Relaxed structures: Lu2Ti2O7

Biaxial strain was applied to Lu2Ti2O7 in the (001) plane. Positive strain is tensile. The atoms and the rest of the lattice relaxed, so that the only stress is the imposed one.

Lu2Ti2O7 (Fd-3m), -0.5% biaxial strain in the (001) plane, relaxed in r2SCAN:
{"group": "I4_1/amd", "origin": 2, "cell": {"a": 7.035, "c": 10.033}, "sites": [["Lu", "8d", 0, 0, 0.5], ["O", "4b", 0, 0.25, 0.375], ["O", "8e", 0, 0.25, 0.0824], ["O", "16g", 0.2072, 0.0428, 0.875], ["Ti", "8c", 0, 0, 0]]}

Lu2Ti2O7 (Fd-3m), -0.5% biaxial strain in the (001) plane, relaxed in PBEsol:
{"group": "I4_1/amd", "origin": 2, "cell": {"a": 7.01, "c": 9.998}, "sites": [["Lu", "8d", 0, 0, 0.5], ["O", "4b", 0, 0.25, 0.375], ["O", "8e", 0, 0.25, 0.083], ["O", "16g", 0.2077, 0.0423, 0.875], ["Ti", "8c", 0, 0, 0]]}

Lu2Ti2O7 (Fd-3m), +0.5% biaxial strain in the (001) plane, relaxed in r2SCAN:
{"group": "I4_1/amd", "origin": 2, "cell": {"a": 7.106, "c": 9.966}, "sites": [["Lu", "8d", 0, 0, 0.5], ["O", "4b", 0, 0.25, 0.375], ["O", "8e", 0, 0.25, 0.0818], ["O", "16g", 0.207, 0.043, 0.875], ["Ti", "8c", 0, 0, 0]]}

Lu2Ti2O7 (Fd-3m), +0.5% biaxial strain in the (001) plane, relaxed in PBEsol:
{"group": "I4_1/amd", "origin": 2, "cell": {"a": 7.08, "c": 9.929}, "sites": [["Lu", "8c", 0, 0, 0], ["O", "4a", 0, 0.25, 0.875], ["O", "8e", 0, 0.25, 0.1677], ["O", "16g", 0.2075, 0.0425, 0.375], ["Ti", "8d", 0, 0, 0.5]]}

Lu2Ti2O7 (Fd-3m), +1% biaxial strain in the (001) plane, relaxed in r2SCAN:
{"group": "I4_1/amd", "origin": 2, "cell": {"a": 7.141, "c": 9.934}, "sites": [["Lu", "8c", 0, 0, 0], ["O", "4a", 0, 0.25, 0.875], ["O", "8e", 0, 0.25, 0.1684], ["O", "16g", 0.2068, 0.0432, 0.375], ["Ti", "8d", 0, 0, 0.5]]}

Lu2Ti2O7 (Fd-3m), +1% biaxial strain in the (001) plane, relaxed in PBEsol:
{"group": "I4_1/amd", "origin": 2, "cell": {"a": 7.116, "c": 9.896}, "sites": [["Lu", "8c", 0, 0, 0], ["O", "4a", 0, 0.25, 0.875], ["O", "8e", 0, 0.25, 0.168], ["O", "16g", 0.2073, 0.0427, 0.375], ["Ti", "8d", 0, 0, 0.5]]}

Lu2Ti2O7 (Fd-3m), +1% biaxial strain in the (001) plane, relaxed in r2SCAN+D3(BJ)-ATM:
{"group": "I4_1/amd", "origin": 2, "cell": {"a": 7.128, "c": 9.915}, "sites": [["Lu", "8c", 0, 0, 0], ["O", "4a", 0, 0.25, 0.875], ["O", "8e", 0, 0.25, 0.1683], ["O", "16g", 0.207, 0.043, 0.375], ["Ti", "8d", 0, 0, 0.5]]}

Lu2Ti2O7 (Fd-3m), +1% biaxial strain in the (001) plane, other dimensions held, relaxed in r2SCAN:
{"group": "I4_1/amd", "origin": 2, "cell": {"a": 7.141, "c": 9.999}, "sites": [["Lu", "8c", 0, 0, 0], ["O", "4a", 0, 0.25, 0.875], ["O", "8e", 0, 0.25, 0.1685], ["O", "16g", 0.2066, 0.0434, 0.375], ["Ti", "8d", 0, 0, 0.5]]}

Lu2Ti2O7 (Fd-3m), +1% biaxial strain in the (001) plane, other dimensions held, relaxed in PBEsol:
{"group": "I4_1/amd", "origin": 2, "cell": {"a": 7.116, "c": 9.963}, "sites": [["Lu", "8c", 0, 0, 0], ["O", "4a", 0, 0.25, 0.875], ["O", "8e", 0, 0.25, 0.1681], ["O", "16g", 0.2071, 0.0429, 0.375], ["Ti", "8d", 0, 0, 0.5]]}
